Relaxed structures: BaSnS2

The outermost plane of Ba on both faces of a (010) film of BaSnS2 was replaced by Ca, Sr or Pb. The film has 16 atoms in its cell. They relaxed, at the in-plane lattice that an earlier step gave it.

A (010) film of BaSnS2, about 12 Å thick, relaxed in PBEsol (GPAW):
16
Lattice="6.1966 0.0101 0 -0.7264 6.0017 0 0 0 22.163" pbc="T T F"
Ba 1.671 0.441 6.513
S 4.761 0.889 6.529
Sn 4.664 3.39 6.815
S 2.042 3.529 7.054
S 5.118 3.434 9.372
S 1.612 0.711 9.531
Ba 4.705 0.363 9.616
Sn 1.527 3.254 9.597
Ba 0.766 5.649 12.547
Sn 3.943 2.757 12.566
S 3.858 5.301 12.632
S 0.352 2.578 12.791
S 3.429 2.483 15.109
Sn 0.806 2.622 15.348
S 0.709 5.122 15.634
Ba 3.799 5.571 15.65

A (010) film of BaSnS2, about 12 Å thick, relaxed in PBE (CP2K):
16
Lattice="6.1966 0.0101 0 -0.7264 6.0017 0 0 0 22.163" pbc="T T F"
Ba 1.597 0.223 6.309
S 4.692 0.646 6.313
Sn 4.6 3.192 6.528
S 1.936 3.308 6.799
S 5.031 3.275 9.151
Sn 1.471 3.155 9.417
Ba 4.667 0.195 9.506
S 1.572 0.56 9.451
Sn 3.999 2.857 12.746
S 3.898 5.452 12.712
Ba 0.803 5.817 12.657
S 0.44 2.737 13.012
S 3.534 2.703 15.365
Sn 0.87 2.819 15.635
S 0.778 5.365 15.85
Ba 3.873 5.789 15.854

A (010) film of BaSnS2, about 12 Å thick, with Ca for the outermost Ba, relaxed in PBEsol (GPAW):
16
Lattice="6.1966 0.0101 0 -0.7264 6.0017 0 0 0 22.0963" pbc="T T F"
S 4.68 0.863 6.617
Ca 1.898 0.672 6.791
Sn 4.603 3.408 6.76
S 1.892 3.531 6.914
S 5.077 3.535 9.336
S 1.665 0.801 9.452
Sn 1.497 3.363 9.453
Ba 4.76 0.486 9.673
Ba 0.71 5.526 12.423
Sn 3.973 2.649 12.644
S 3.805 5.21 12.644
S 0.393 2.477 12.76
S 3.578 2.481 15.182
Sn 0.867 2.604 15.336
Ca 3.572 5.34 15.305
S 0.791 5.149 15.479

A (010) film of BaSnS2, about 12 Å thick, with Ca for the outermost Ba, relaxed in PBE (CP2K):
16
Lattice="6.1966 0.0101 0 -0.7264 6.0017 0 0 0 22.0963" pbc="T T F"
S 4.608 0.627 6.409
Sn 4.523 3.223 6.463
Ca 1.77 0.452 6.605
S 1.732 3.351 6.655
S 4.944 3.373 9.109
S 1.589 0.656 9.338
Sn 1.397 3.279 9.262
Ba 4.687 0.311 9.544
Ba 0.783 5.7 12.552
Sn 4.073 2.733 12.834
S 3.881 5.355 12.758
S 0.526 2.638 12.987
S 3.738 2.661 15.442
Ca 3.7 5.56 15.491
Sn 0.947 2.789 15.633
S 0.862 5.385 15.687

A (010) film of BaSnS2, about 12 Å thick, with Sr for the outermost Ba, relaxed in PBEsol (GPAW):
16
Lattice="6.1966 0.0101 0 -0.7264 6.0017 0 0 0 22.0963" pbc="T T F"
Sr 1.718 0.497 6.649
S 4.755 0.829 6.551
Sn 4.622 3.361 6.739
S 1.935 3.501 6.921
S 5.079 3.485 9.305
S 1.631 0.762 9.483
Sn 1.496 3.314 9.469
Ba 4.724 0.428 9.628
Ba 0.746 5.584 12.468
Sn 3.974 2.698 12.627
S 3.839 5.25 12.613
S 0.391 2.527 12.792
S 3.535 2.511 15.176
Sn 0.848 2.65 15.357
Sr 3.752 5.515 15.447
S 0.715 5.183 15.546

A (010) film of BaSnS2, about 12 Å thick, with Sr for the outermost Ba, relaxed in PBE (CP2K):
16
Lattice="6.1966 0.0101 0 -0.7264 6.0017 0 0 0 22.0963" pbc="T T F"
S 4.68 0.571 6.339
Sn 4.544 3.153 6.439
Sr 1.626 0.277 6.454
S 1.793 3.287 6.651
S 4.963 3.302 9.073
Sn 1.414 3.203 9.273
S 1.571 0.595 9.376
Ba 4.668 0.231 9.504
Ba 0.802 5.781 12.593
S 3.899 5.417 12.721
Sn 4.056 2.809 12.823
S 0.507 2.71 13.024
S 3.677 2.725 15.445
Sr 3.844 5.734 15.642
Sn 0.927 2.859 15.658
S 0.79 5.441 15.757

A (010) film of BaSnS2, about 12 Å thick, with Pb for the outermost Ba, relaxed in PBEsol (GPAW):
16
Lattice="6.1966 0.0101 0 -0.7264 6.0017 0 0 0 22.0963" pbc="T T F"
Pb 1.989 0.424 6.727
S 4.601 0.977 6.661
Sn 4.661 3.524 6.832
S 2.015 3.72 7.109
S 1.689 0.812 9.428
S 5.152 3.581 9.417
Sn 1.563 3.373 9.598
Ba 4.767 0.518 9.668
Ba 0.703 5.494 12.428
Sn 3.907 2.639 12.498
S 0.318 2.431 12.68
S 3.781 5.2 12.668
S 3.456 2.292 14.987
Sn 0.809 2.487 15.264
S 0.869 5.035 15.436
Pb 3.482 5.587 15.37

A (010) film of BaSnS2, about 12 Å thick, with Pb for the outermost Ba, relaxed in PBE (CP2K):
16
Lattice="6.1966 0.0101 0 -0.7264 6.0017 0 0 0 22.0963" pbc="T T F"
Pb 1.867 0.376 6.532
S 4.552 0.8 6.463
Sn 4.59 3.401 6.564
S 1.871 3.568 6.874
S 5.032 3.483 9.213
S 1.621 0.726 9.343
Sn 1.476 3.348 9.435
Ba 4.705 0.418 9.561
Ba 0.765 5.594 12.535
Sn 3.994 2.664 12.661
S 3.849 5.286 12.753
S 0.438 2.529 12.883
S 3.599 2.444 15.222
Sn 0.881 2.611 15.533
S 0.918 5.212 15.634
Pb 3.603 5.636 15.565
